Computed properties of BiGaSb2Te6 (R3m)

BiGaSb2Te6 was modelled from BiInSb2Te6 (R3m; itself made from Sb2Te3 by substitution) by replacing In by Ga.

r2SCAN+D3(BJ): meta-GGA DFT (VASP), gave the structure
rev-vdW-DF2: plane-wave DFT (VASP), relaxed for itself

Computing times, on virtual CPUs of a shared Intel Xeon server
Method | k-points | One run
r2SCAN+D3(BJ) (VASP) | 8×8×8 | 3.3 min on 8 CPUs
rev-vdW-DF2 (VASP) | 8×8×8 | 2.7 min on 8 CPUs
r2SCAN+rVV10 (VASP) | 8×8×8 | 31 min on 4 CPUs
One run is the wall time to compute the 10-atom cell from scratch, at fixed geometry with those k-points, plus any analysis of its bands, orbitals and charges, which differs between methods.

The density of states is a broadened average over interpolated bands, and can be 20% or more from the value at the Fermi level itself.

Trigonal, R3m (No. 160, hexagonal axes), with a = 4.238 Å, c = 61.159 Å
Ga 3a (0, 0, 0.8004)
Sb 3a (0, 0, 0.1954), 3a (0, 0, 0.7014)
Te 3a (0, 0, 0.3959), 3a (0, 0, 0.1122), 3a (0, 0, 0.0020), 3a (0, 0, 0.8901), 3a (0, 0, 0.6048), 3a (0, 0, 0.4968)
Bi 3a (0, 0, 0.3009)

Property | r2SCAN+D3(BJ) | rev-vdW-DF2
Formation energy (eV/atom) | −0.173 | −0.150
Volume per atom (Å³) | 31.71 | 31.66
Density of states at E_F (states/eV per atom) | 0.12 | 0.20

It has no band gap in r2SCAN+D3(BJ).